Be2F3I (Cm)

This crystal was derived from Be2Cl3I (Cm) by replacing Cl by F.

The geometry is from HSE06+D3 (VASP, 520 eV cutoff) under symmetry constraints. Values from r2SCAN+D3(BJ) (our DFT code) and the machine-learned potential PET-MAD-S 1.6+D3(BJ) follow a separate relaxation.

Computing times, on virtual CPUs of a shared AMD EPYC server
Method | k-points | One run
HSE06+D3 (VASP) | 3×3×3 | not given
r2SCAN+D3(BJ) (our DFT code) | 7×7×7 | 68 s on 1 CPU
r2SCAN (Quantum ESPRESSO) | 7×7×7 | not given
CAM-B3LYP (VASP) | 4×4×4 | not given
HSE06+BSE (VASP) | 7×7×7 | not given
PET-MAD-S 1.6+D3(BJ) | n/a | under 1 s on 1 CPU
One run is the wall time to compute the 6-atom cell from scratch, at fixed geometry with those k-points, plus any analysis of its bands, orbitals and charges, which differs between methods. Semilocal runs correct the energies, forces and stresses of HSE06+D3 (VASP) for a coarse k-mesh, and a single run's time leaves them out. The time of a method with +BSE in its name includes its semilocal bands and screening, but not the run whose gap it borrows.

Spin-orbit coupling is left out of the properties listed below, though the crystal holds I. The formation energy's elemental references include the I2 molecule. HSE06+D3 (VASP): In tests on layered crystals, this functional mostly had a layer's own lattice within 1%, but put the layers 2 to 3% too far apart. The HSE06+D3 k-mesh is coarse, which can put its gap about 0.1 eV off.

The crystal is monoclinic (Cm). Its primitive cell in extended XYZ format, in Å:
6
Lattice="5.8004 -2.314 0.5161 5.8004 2.314 0.5161 -2.0111 0 4.325" pbc="T T T"
Be 3.73 -1.228 4.765
Be 3.73 1.228 4.765
F 10.525 0 1.449
F 3.211 0 3.983
F -1.208 0 3.526
I 6.888 0 2.201

At 0 K, HSE06+D3 finds no imaginary vibration at the zone centre.

Property | Method and value
Band gap (eV) | HSE06+D3 gives 6.08, r2SCAN+D3(BJ) gives 5.56
Formation energy (eV/atom) | r2SCAN+D3(BJ) gives −2.666, PET-MAD-S 1.6+D3(BJ) gives −2.691
Volume per atom (Å³) | HSE06+D3 gives 20.15, r2SCAN+D3(BJ) gives 19.05, PET-MAD-S 1.6+D3(BJ) gives 18.85
Bulk modulus (GPa) | PET-MAD-S 1.6+D3(BJ) gives 14

In HSE06+D3 the gap is nearly direct; the conduction edge is mainly I s, Be s and F s. CAM-B3LYP typically makes a semiconductor's gap 2.5 eV too wide. The hybrid CAM-B3LYP in the program VASP disagrees on the band gap, giving 8.79 eV. LDA in the program GPAW disagrees on the volume per atom, giving 17.38 Å³. TASK in the program GPAW has no result, as it didn't converge within the allowed steps. Excitons were added by the Bethe-Salpeter equation (HSE06+BSE, in VASP), on PBEsol bands moved rigidly to the gap of HSE06+D3. In tests, such excitons' binding energies lay up to 35% above those of published calculations. The ions are held still. In a polar crystal their screening weakens the real binding, at times severalfold if it is well under 1 eV. The equation's k-mesh and limited bands can put its refractive index 5% off, or 10% near the absorption edge. HSE06's gap is often 1 to 3 eV too narrow in a wide-gap crystal, and about 1 eV in a thin film, which puts the excitons too low by as much, and an index up to 15% too high. In HSE06+BSE, the lowest direct exciton's binding energy is 1.51 eV, the lowest bright exciton's energy is 4.76 eV and the mean refractive index at 589 nm is 1.64. The binding energy counts from the smallest direct gap, and that exciton is dark or weak.